Relaxed structures: Bi2RuFeO6

In Bi2RuFeO6, every Bi atom was replaced by Sc or Sb. Each began in the structure of Bi2RuFeO6, and the atoms and the lattice relaxed within its symmetry.

Sc2RuFeO6 (R3), spin-polarized, relaxed in r2SCAN (VASP):
{"group": "R3", "cell": {"a": 5.208, "c": 14.076}, "sites": [["Fe", "3a", 0, 0, 0.2801], ["O", "9b", 0.0164, 0.6465, 0.5501], ["O", "9b", 0.0166, 0.3106, 0.3825], ["Ru", "3a", 0, 0, 0.7907], ["Sc", "3a", 0, 0, 0.4863], ["Sc", "3a", 0, 0, 0.9914]]}

Sc2RuFeO6 (R3), spin-polarized, relaxed in PBEsol (VASP):
{"group": "R3", "cell": {"a": 5.162, "c": 14.03}, "sites": [["Fe", "3a", 0, 0, 0.2805], ["O", "9b", 0.0177, 0.6458, 0.5496], ["O", "9b", 0.0191, 0.372, 0.0494], ["Ru", "3a", 0, 0, 0.7913], ["Sc", "3a", 0, 0, 0.4857], ["Sc", "3a", 0, 0, 0.9917]]}

Sb2RuFeO6 (R3), spin-polarized, relaxed in r2SCAN (VASP):
{"group": "R3", "cell": {"a": 5.632, "c": 14.149}, "sites": [["Fe", "3a", 0, 0, 0.2746], ["O", "9b", 0.0253, 0.5583, 0.553], ["O", "9b", 0.0268, 0.4585, 0.0518], ["Ru", "3a", 0, 0, 0.788], ["Sb", "3a", 0, 0, 0.4814], ["Sb", "3a", 0, 0, 0.9876]]}
